Relaxed structures: YPd5Al4

A uniaxial stress strained YPd5Al4 along [100]. Positive strain is tensile. Indices refer to the conventional cell of the ordered crystal (P4/mmm). The atoms and the rest of the lattice relaxed, so that the only stress is the imposed one.

YPd5Al4 (P4/mmm), relaxed in HISS:
{"group": "P4/mmm", "cell": {"a": 3.103, "c": 16.014}, "sites": [["Al", "2g", 0, 0, 0.2191], ["Al", "2g", 0, 0, 0.4071], ["Pd", "1d", 0.5, 0.5, 0.5], ["Pd", "2h", 0.5, 0.5, 0.1327], ["Pd", "2h", 0.5, 0.5, 0.316], ["Y", "1a", 0, 0, 0]]}

YPd5Al4 (P4/mmm), -1.5% uniaxial strain along [100], relaxed in r2SCAN (doubtful: the k-mesh, or the interpolation on it, may be too coarse):
{"group": "Pmmm", "cell": {"a": 3.062, "b": 3.129, "c": 16.052}, "sites": [["Al", "2q", 0, 0, 0.2202], ["Al", "2q", 0, 0, 0.4077], ["Pd", "1h", 0.5, 0.5, 0.5], ["Pd", "2t", 0.5, 0.5, 0.1328], ["Pd", "2t", 0.5, 0.5, 0.3163], ["Y", "1a", 0, 0, 0]]}

YPd5Al4 (P4/mmm), -1.5% uniaxial strain along [100], relaxed in PBEsol (doubtful: the k-mesh, or the interpolation on it, may be too coarse):
{"group": "Pmmm", "cell": {"a": 3.046, "b": 3.114, "c": 15.996}, "sites": [["Al", "2q", 0, 0, 0.2194], ["Al", "2q", 0, 0, 0.4074], ["Pd", "1h", 0.5, 0.5, 0.5], ["Pd", "2t", 0.5, 0.5, 0.132], ["Pd", "2t", 0.5, 0.5, 0.3159], ["Y", "1a", 0, 0, 0]]}

YPd5Al4 (P4/mmm), -1.5% uniaxial strain along [100], relaxed in r2SCAN+SOC (doubtful: the k-mesh, or the interpolation on it, may be too coarse):
{"group": "Pmmm", "cell": {"a": 3.063, "b": 3.13, "c": 16.047}, "sites": [["Al", "2q", 0, 0, 0.2202], ["Al", "2q", 0, 0, 0.4077], ["Pd", "1h", 0.5, 0.5, 0.5], ["Pd", "2t", 0.5, 0.5, 0.1328], ["Pd", "2t", 0.5, 0.5, 0.3163], ["Y", "1a", 0, 0, 0]]}

YPd5Al4 (P4/mmm), -1.5% uniaxial strain along [100], relaxed in HISS (doubtful: differences from other cells or methods may come from unequal k-meshes, smearings or other settings):
{"group": "Pmmm", "cell": {"a": 3.057, "b": 3.145, "c": 16.005}, "sites": [["Al", "2q", 0, 0, 0.2194], ["Al", "2q", 0, 0, 0.4072], ["Pd", "1h", 0.5, 0.5, 0.5], ["Pd", "2t", 0.5, 0.5, 0.1329], ["Pd", "2t", 0.5, 0.5, 0.3162], ["Y", "1a", 0, 0, 0]]}

YPd5Al4 (P4/mmm), -1.5% uniaxial strain along [100], relaxed in HSE06 (doubtful: differences from other cells or methods may come from unequal k-meshes, smearings or other settings):
{"group": "Pmmm", "cell": {"a": 3.062, "b": 3.153, "c": 16.0}, "sites": [["Al", "2q", 0, 0, 0.2191], ["Al", "2q", 0, 0, 0.4072], ["Pd", "1h", 0.5, 0.5, 0.5], ["Pd", "2t", 0.5, 0.5, 0.1326], ["Pd", "2t", 0.5, 0.5, 0.3162], ["Y", "1a", 0, 0, 0]]}

YPd5Al4 (P4/mmm), -0.75% uniaxial strain along [100], relaxed in r2SCAN (doubtful: the k-mesh, or the interpolation on it, may be too coarse):
{"group": "Pmmm", "cell": {"a": 3.085, "b": 3.119, "c": 16.024}, "sites": [["Al", "2q", 0, 0, 0.2201], ["Al", "2q", 0, 0, 0.4077], ["Pd", "1h", 0.5, 0.5, 0.5], ["Pd", "2t", 0.5, 0.5, 0.1329], ["Pd", "2t", 0.5, 0.5, 0.3164], ["Y", "1a", 0, 0, 0]]}

YPd5Al4 (P4/mmm), -0.75% uniaxial strain along [100], relaxed in PBEsol (doubtful: the k-mesh, or the interpolation on it, may be too coarse):
{"group": "Pmmm", "cell": {"a": 3.069, "b": 3.103, "c": 15.968}, "sites": [["Al", "2q", 0, 0, 0.2194], ["Al", "2q", 0, 0, 0.4075], ["Pd", "1h", 0.5, 0.5, 0.5], ["Pd", "2t", 0.5, 0.5, 0.1321], ["Pd", "2t", 0.5, 0.5, 0.316], ["Y", "1a", 0, 0, 0]]}

YPd5Al4 (P4/mmm), -0.75% uniaxial strain along [100], relaxed in r2SCAN+SOC (doubtful: the k-mesh, or the interpolation on it, may be too coarse):
{"group": "Pmmm", "cell": {"a": 3.086, "b": 3.119, "c": 16.017}, "sites": [["Al", "2q", 0, 0, 0.2201], ["Al", "2q", 0, 0, 0.4077], ["Pd", "1h", 0.5, 0.5, 0.5], ["Pd", "2t", 0.5, 0.5, 0.1329], ["Pd", "2t", 0.5, 0.5, 0.3164], ["Y", "1a", 0, 0, 0]]}

YPd5Al4 (P4/mmm), -0.75% uniaxial strain along [100], relaxed in HISS (doubtful: differences from other cells or methods may come from unequal k-meshes, smearings or other settings):
{"group": "Pmmm", "cell": {"a": 3.08, "b": 3.121, "c": 16.022}, "sites": [["Al", "2q", 0, 0, 0.2192], ["Al", "2q", 0, 0, 0.4071], ["Pd", "1h", 0.5, 0.5, 0.5], ["Pd", "2t", 0.5, 0.5, 0.1327], ["Pd", "2t", 0.5, 0.5, 0.316], ["Y", "1a", 0, 0, 0]]}

YPd5Al4 (P4/mmm), -0.75% uniaxial strain along [100], relaxed in HSE06 (doubtful: differences from other cells or methods may come from unequal k-meshes, smearings or other settings):
{"group": "Pmmm", "cell": {"a": 3.085, "b": 3.128, "c": 16.023}, "sites": [["Al", "2q", 0, 0, 0.2189], ["Al", "2q", 0, 0, 0.407], ["Pd", "1h", 0.5, 0.5, 0.5], ["Pd", "2t", 0.5, 0.5, 0.1324], ["Pd", "2t", 0.5, 0.5, 0.316], ["Y", "1a", 0, 0, 0]]}

YPd5Al4 (P4/mmm), +0.75% uniaxial strain along [100], relaxed in r2SCAN (doubtful: the k-mesh, or the interpolation on it, may be too coarse):
{"group": "Pmmm", "cell": {"a": 3.099, "b": 3.132, "c": 15.96}, "sites": [["Al", "2q", 0, 0, 0.22], ["Al", "2q", 0, 0, 0.4076], ["Pd", "1h", 0.5, 0.5, 0.5], ["Pd", "2t", 0.5, 0.5, 0.133], ["Pd", "2t", 0.5, 0.5, 0.3166], ["Y", "1a", 0, 0, 0]]}

YPd5Al4 (P4/mmm), +0.75% uniaxial strain along [100], relaxed in PBEsol (doubtful: the k-mesh, or the interpolation on it, may be too coarse):
{"group": "Pmmm", "cell": {"a": 3.083, "b": 3.115, "c": 15.901}, "sites": [["Al", "2q", 0, 0, 0.2194], ["Al", "2q", 0, 0, 0.4074], ["Pd", "1h", 0.5, 0.5, 0.5], ["Pd", "2t", 0.5, 0.5, 0.1323], ["Pd", "2t", 0.5, 0.5, 0.3162], ["Y", "1a", 0, 0, 0]]}

YPd5Al4 (P4/mmm), +0.75% uniaxial strain along [100], relaxed in r2SCAN+SOC (doubtful: the k-mesh, or the interpolation on it, may be too coarse):
{"group": "Pmmm", "cell": {"a": 3.1, "b": 3.133, "c": 15.951}, "sites": [["Al", "2q", 0, 0, 0.22], ["Al", "2q", 0, 0, 0.4076], ["Pd", "1h", 0.5, 0.5, 0.5], ["Pd", "2t", 0.5, 0.5, 0.1331], ["Pd", "2t", 0.5, 0.5, 0.3166], ["Y", "1a", 0, 0, 0]]}

YPd5Al4 (P4/mmm), +0.75% uniaxial strain along [100], relaxed in HISS (doubtful: differences from other cells or methods may come from unequal k-meshes, smearings or other settings):
{"group": "Pmmm", "cell": {"a": 3.087, "b": 3.126, "c": 15.991}, "sites": [["Al", "2q", 0, 0, 0.2191], ["Al", "2q", 0, 0, 0.4071], ["Pd", "1h", 0.5, 0.5, 0.5], ["Pd", "2t", 0.5, 0.5, 0.1327], ["Pd", "2t", 0.5, 0.5, 0.3161], ["Y", "1a", 0, 0, 0]]}

YPd5Al4 (P4/mmm), +0.75% uniaxial strain along [100], relaxed in HSE06 (doubtful: differences from other cells or methods may come from unequal k-meshes, smearings or other settings):
{"group": "Pmmm", "cell": {"a": 3.092, "b": 3.132, "c": 15.994}, "sites": [["Al", "2q", 0, 0, 0.2189], ["Al", "2q", 0, 0, 0.407], ["Pd", "1h", 0.5, 0.5, 0.5], ["Pd", "2t", 0.5, 0.5, 0.1325], ["Pd", "2t", 0.5, 0.5, 0.3161], ["Y", "1a", 0, 0, 0]]}

YPd5Al4 (P4/mmm), +1.5% uniaxial strain along [100], relaxed in r2SCAN (doubtful: the k-mesh, or the interpolation on it, may be too coarse):
{"group": "Pmmm", "cell": {"a": 3.091, "b": 3.155, "c": 15.922}, "sites": [["Al", "2q", 0, 0, 0.22], ["Al", "2q", 0, 0, 0.4076], ["Pd", "1h", 0.5, 0.5, 0.5], ["Pd", "2t", 0.5, 0.5, 0.1331], ["Pd", "2t", 0.5, 0.5, 0.3167], ["Y", "1a", 0, 0, 0]]}

YPd5Al4 (P4/mmm), +1.5% uniaxial strain along [100], relaxed in PBEsol (doubtful: the k-mesh, or the interpolation on it, may be too coarse):
{"group": "Pmmm", "cell": {"a": 3.074, "b": 3.138, "c": 15.863}, "sites": [["Al", "2q", 0, 0, 0.2193], ["Al", "2q", 0, 0, 0.4074], ["Pd", "1h", 0.5, 0.5, 0.5], ["Pd", "2t", 0.5, 0.5, 0.1324], ["Pd", "2t", 0.5, 0.5, 0.3164], ["Y", "1a", 0, 0, 0]]}

YPd5Al4 (P4/mmm), +1.5% uniaxial strain along [100], relaxed in r2SCAN+SOC (doubtful: the k-mesh, or the interpolation on it, may be too coarse):
{"group": "Pmmm", "cell": {"a": 3.091, "b": 3.156, "c": 15.914}, "sites": [["Al", "2q", 0, 0, 0.22], ["Al", "2q", 0, 0, 0.4076], ["Pd", "1h", 0.5, 0.5, 0.5], ["Pd", "2t", 0.5, 0.5, 0.1332], ["Pd", "2t", 0.5, 0.5, 0.3168], ["Y", "1a", 0, 0, 0]]}

YPd5Al4 (P4/mmm), +1.5% uniaxial strain along [100], relaxed in HISS (doubtful: differences from other cells or methods may come from unequal k-meshes, smearings or other settings):
{"group": "Pmmm", "cell": {"a": 3.074, "b": 3.15, "c": 15.958}, "sites": [["Al", "2q", 0, 0, 0.2193], ["Al", "2q", 0, 0, 0.4072], ["Pd", "1h", 0.5, 0.5, 0.5], ["Pd", "2t", 0.5, 0.5, 0.133], ["Pd", "2t", 0.5, 0.5, 0.3163], ["Y", "1a", 0, 0, 0]]}

YPd5Al4 (P4/mmm), +1.5% uniaxial strain along [100], relaxed in HSE06 (doubtful: differences from other cells or methods may come from unequal k-meshes, smearings or other settings):
{"group": "Pmmm", "cell": {"a": 3.08, "b": 3.155, "c": 15.955}, "sites": [["Al", "2q", 0, 0, 0.219], ["Al", "2q", 0, 0, 0.4072], ["Pd", "1h", 0.5, 0.5, 0.5], ["Pd", "2t", 0.5, 0.5, 0.1327], ["Pd", "2t", 0.5, 0.5, 0.3164], ["Y", "1a", 0, 0, 0]]}

YPd5Al4 (P4/mmm), +1.5% uniaxial strain along [100], other dimensions held, relaxed in r2SCAN (doubtful: the k-mesh, or the interpolation on it, may be too coarse):
{"group": "Pmmm", "cell": {"a": 3.109, "b": 3.155, "c": 15.992}, "sites": [["Al", "2q", 0, 0, 0.2201], ["Al", "2q", 0, 0, 0.4076], ["Pd", "1h", 0.5, 0.5, 0.5], ["Pd", "2t", 0.5, 0.5, 0.1334], ["Pd", "2t", 0.5, 0.5, 0.3168], ["Y", "1a", 0, 0, 0]]}

YPd5Al4 (P4/mmm), +1.5% uniaxial strain along [100], other dimensions held, relaxed in PBEsol (doubtful: the k-mesh, or the interpolation on it, may be too coarse):
{"group": "Pmmm", "cell": {"a": 3.092, "b": 3.138, "c": 15.939}, "sites": [["Al", "2q", 0, 0, 0.2194], ["Al", "2q", 0, 0, 0.4074], ["Pd", "1h", 0.5, 0.5, 0.5], ["Pd", "2t", 0.5, 0.5, 0.1326], ["Pd", "2t", 0.5, 0.5, 0.3164], ["Y", "1a", 0, 0, 0]]}

YPd5Al4 (P4/mmm), +1.5% uniaxial strain along [100], other dimensions held, relaxed in r2SCAN+SOC (doubtful: the k-mesh, or the interpolation on it, may be too coarse):
{"group": "Pmmm", "cell": {"a": 3.109, "b": 3.156, "c": 15.987}, "sites": [["Al", "2q", 0, 0, 0.2201], ["Al", "2q", 0, 0, 0.4076], ["Pd", "1h", 0.5, 0.5, 0.5], ["Pd", "2t", 0.5, 0.5, 0.1334], ["Pd", "2t", 0.5, 0.5, 0.3169], ["Y", "1a", 0, 0, 0]]}

YPd5Al4 (P4/mmm), +1.5% uniaxial strain along [100], other dimensions held, relaxed in HISS (doubtful: differences from other cells or methods may come from unequal k-meshes, smearings or other settings):
{"group": "Pmmm", "cell": {"a": 3.103, "b": 3.15, "c": 16.009}, "sites": [["Al", "2q", 0, 0, 0.2192], ["Al", "2q", 0, 0, 0.4072], ["Pd", "1h", 0.5, 0.5, 0.5], ["Pd", "2t", 0.5, 0.5, 0.1331], ["Pd", "2t", 0.5, 0.5, 0.3164], ["Y", "1a", 0, 0, 0]]}

YPd5Al4 (P4/mmm), +1.5% uniaxial strain along [100], other dimensions held, relaxed in HSE06 (doubtful: differences from other cells or methods may come from unequal k-meshes, smearings or other settings):
{"group": "Pmmm", "cell": {"a": 3.109, "b": 3.155, "c": 16.016}, "sites": [["Al", "2q", 0, 0, 0.219], ["Al", "2q", 0, 0, 0.4071], ["Pd", "1h", 0.5, 0.5, 0.5], ["Pd", "2t", 0.5, 0.5, 0.1329], ["Pd", "2t", 0.5, 0.5, 0.3165], ["Y", "1a", 0, 0, 0]]}
